Computed properties of LaNi4Ga2Al (R-3m)

LaNi4Ga2Al was derived from YNi4Ga2Al (R-3m) by replacing Y by La.

We optimised the atoms and lattice with plane-wave PBEsol in our DFT code, keeping the symmetry. For comparison we relaxed it with the hybrid HSE06 (our DFT code), the machine-learned potential SevenNet-0 and the hybrid HISS (our DFT code).

Computing times, on virtual CPUs of a shared AMD EPYC server
Method | k-points | One run
PBEsol (our DFT code) | 10×10×10 | 56 s on 1 CPU
r2SCAN (VASP) | 10×10×10 | not given
MS-PBEl (VASP) | 10×10×10 | not given
HISS (our DFT code) | 8×8×8 | 63 s on 8 CPUs
HSE06 (our DFT code) | 8×8×8 | 52 s on 8 CPUs
SevenNet-0 | n/a | under 1 s on 1 CPU
One run is the wall time to compute the 8-atom cell from scratch, at fixed geometry with those k-points, plus any analysis of its bands, orbitals and charges, which differs between methods.

The properties listed below are for a state with no moment on Ni. HSE06 tends to make a metal's bands too wide and its moments too large, so a GGA is often nearer to measurement. HISS tends to make a metal's bands too wide and its moments too large, so a GGA is often nearer to measurement. HISS is a doubly range-separated hybrid on PBE, with exact exchange only at middle range. The density of states is a broadened average over interpolated bands, and can be 20% or more from the value at the Fermi level itself.

Trigonal, R-3m (No. 166, hexagonal axes), with a = 4.023 Å, c = 25.184 Å
Al 3b (0, 0, 1/2)
Ni 6c (0, 0, 0.1341), 6c (0, 0, 0.4073)
Ga 6c (0, 0, 0.2367)
La 3a (0, 0, 0)

At 0 K, PBEsol finds no imaginary vibration at the zone centre.

Formation energy (eV/atom): PBEsol gives −0.499, HSE06 gives −0.526, SevenNet-0 gives −0.502
Volume per atom (Å³): PBEsol gives 14.71, HSE06 gives 15.07, SevenNet-0 gives 15.32, HISS gives 14.92
Bulk modulus (GPa): SevenNet-0 gives 107
Density of states at E_F (states/eV per atom): PBEsol gives 0.63, HSE06 gives 0.48, HISS gives 0.46
Highest phonon at Γ (cm⁻¹): PBEsol gives 382, SevenNet-0 gives 361

It has no band gap in PBEsol. It has none in HISS or HSE06 either.